Relaxed structures: K2CaC2O6

Biaxial strain was applied to K2CaC2O6 in the (10-10) plane. Positive strain is tensile. The atoms and the rest of the lattice relaxed, so that the only stress is the imposed one.

K2CaC2O6 (R-3m), relaxed in PBEsol (VASP):
{"group": "R-3m", "cell": {"a": 5.376, "c": 17.997}, "sites": [["C", "6c", 0, 0, 0.4124], ["Ca", "3a", 0, 0, 0], ["K", "6c", 0, 0, 0.2092], ["O", "18h", 0.0549, 0.5274, 0.2538]]}

K2CaC2O6 (R-3m), -1% biaxial strain in the (10-10) plane, relaxed in PBEsol (VASP):
{"group": "C2/m", "cell": {"a": 9.37, "b": 5.323, "c": 6.728, "beta": 118.03}, "sites": [["C", "4i", 0.0868, 0.5, 0.7615], ["Ca", "2a", 0, 0, 0], ["K", "4i", 0.2085, 0, 0.6279], ["O", "4i", 0.2254, 0.5, 0.7624], ["O", "8j", 0.0167, 0.2894, 0.7589]]}

K2CaC2O6 (R-3m), -1% biaxial strain in the (10-10) plane, relaxed in LDA (CP2K):
{"group": "C2/m", "cell": {"a": 9.235, "b": 5.244, "c": 6.569, "beta": 118.26}, "sites": [["C", "4i", 0.0856, 0.5, 0.7565], ["Ca", "2a", 0, 0, 0], ["K", "4i", 0.2084, 0, 0.626], ["O", "4i", 0.2252, 0.5, 0.7568], ["O", "8j", 0.0149, 0.2875, 0.7538]]}

K2CaC2O6 (R-3m), -2% biaxial strain in the (10-10) plane, relaxed in PBEsol (VASP):
{"group": "C2/m", "cell": {"a": 9.43, "b": 5.269, "c": 6.704, "beta": 118.74}, "sites": [["C", "4i", 0.0865, 0.5, 0.7605], ["Ca", "2a", 0, 0, 0], ["K", "4i", 0.2083, 0, 0.6287], ["O", "4i", 0.2247, 0.5, 0.763], ["O", "8j", 0.0164, 0.2875, 0.7572]]}

K2CaC2O6 (R-3m), -2% biaxial strain in the (10-10) plane, relaxed in LDA (CP2K):
{"group": "C2/m", "cell": {"a": 9.298, "b": 5.191, "c": 6.542, "beta": 118.9}, "sites": [["C", "4i", 0.0855, 0.5, 0.7557], ["Ca", "2a", 0, 0, 0], ["K", "4i", 0.2087, 0, 0.6277], ["O", "4i", 0.2248, 0.5, 0.758], ["O", "8j", 0.0149, 0.2857, 0.752]]}

K2CaC2O6 (R-3m), -3% biaxial strain in the (10-10) plane, relaxed in PBEsol (VASP):
{"group": "C2/m", "cell": {"a": 9.492, "b": 5.215, "c": 6.676, "beta": 119.38}, "sites": [["C", "4i", 0.0858, 0.5, 0.7597], ["Ca", "2a", 0, 0, 0], ["K", "4i", 0.2081, 0, 0.63], ["O", "4i", 0.2241, 0.5, 0.7651], ["O", "8j", 0.0157, 0.2857, 0.7549]]}

K2CaC2O6 (R-3m), -3% biaxial strain in the (10-10) plane, relaxed in LDA (CP2K):
{"group": "C2/m", "cell": {"a": 9.363, "b": 5.138, "c": 6.518, "beta": 119.59}, "sites": [["C", "4i", 0.0855, 0.5, 0.7552], ["Ca", "2a", 0, 0, 0], ["K", "4i", 0.2091, 0, 0.6295], ["O", "4i", 0.2243, 0.5, 0.7593], ["O", "8j", 0.0149, 0.2839, 0.7506]]}

K2CaC2O6 (R-3m), -3% biaxial strain in the (10-10) plane, other dimensions held, relaxed in PBEsol (VASP):
{"group": "C2/m", "cell": {"a": 9.312, "b": 5.215, "c": 6.596, "beta": 118.08}, "sites": [["C", "4i", 0.0854, 0.5, 0.7574], ["Ca", "2a", 0, 0, 0], ["K", "4i", 0.2084, 0, 0.6266], ["O", "4i", 0.2262, 0.5, 0.7634], ["O", "8j", 0.014, 0.2859, 0.7522]]}

K2CaC2O6 (R-3m), -3% biaxial strain in the (10-10) plane, other dimensions held, relaxed in LDA (CP2K):
{"group": "C2/m", "cell": {"a": 9.174, "b": 5.138, "c": 6.442, "beta": 118.34}, "sites": [["C", "4i", 0.0846, 0.5, 0.7531], ["Ca", "2a", 0, 0, 0], ["K", "4i", 0.2093, 0, 0.6272], ["O", "4i", 0.2262, 0.5, 0.7578], ["O", "8j", 0.0127, 0.2841, 0.7479]]}
